Computed properties of Pt4CoCu3 (Pmm2)

Pt4CoCu3 was derived from Ir4CoCu3 (Pmm2; itself made from Ir by substitution) by replacing Ir by Pt.

VASP relaxed the cell in PBE, with PBE PAW potentials (Co, Cu, Pt), a 500 eV cutoff, Gaussian smearing of 0.1 eV. That geometry also served for r2SCAN (VASP). A copy was also relaxed with the machine-learned potential PET-OMat-S.

Computing times, on virtual CPUs of a shared server
Method | k-points | One run
PBE (VASP) | 13×9×4 | 3.1 min on 8 CPUs
r2SCAN (VASP) | 13×9×4 | 14 min on 8 CPUs
PET-OMat-S | n/a | under 1 s on 1 CPU
One run is the wall time to compute the 8-atom cell from scratch, at fixed geometry with those k-points, plus any analysis of its bands, orbitals and charges, which differs between methods.

The density of states is a broadened average over interpolated bands, and can be 20% or more from the value at the Fermi level itself. The spins were started parallel, and another order may lie lower.

The crystal is orthorhombic (Pmm2). Its primitive cell in extended XYZ format, in Å:
8
Lattice="2.7173 0 0 0 3.7533 0 0 0 10.9114" pbc="T T T"
Co 1.359 1.877 6.718
Cu 0 0 2.886
Cu 0 0 5.369
Cu 1.359 1.877 4.196
Pt 0 0 0.068
Pt 0 0 7.907
Pt 1.359 1.877 9.455
Pt 1.359 1.877 1.591

Property | PBE | PET-OMat-S | r2SCAN
Formation energy (eV/atom) | −0.013 | −0.020 | n/a
Spin moment per atom (μB) | 0.28 | n/a | 0.30
Volume per atom (Å³) | 13.91 | 13.84 | n/a
Bulk modulus (GPa) | n/a | 191 | n/a
Density of states at E_F (states/eV per atom) | 1.02 | n/a | 0.79

It has no band gap in PBE, and the states at the Fermi level are mainly Pt d and Co d.

At 0 K, PET-OMat-S finds no imaginary vibration in a supercell of 64 atoms.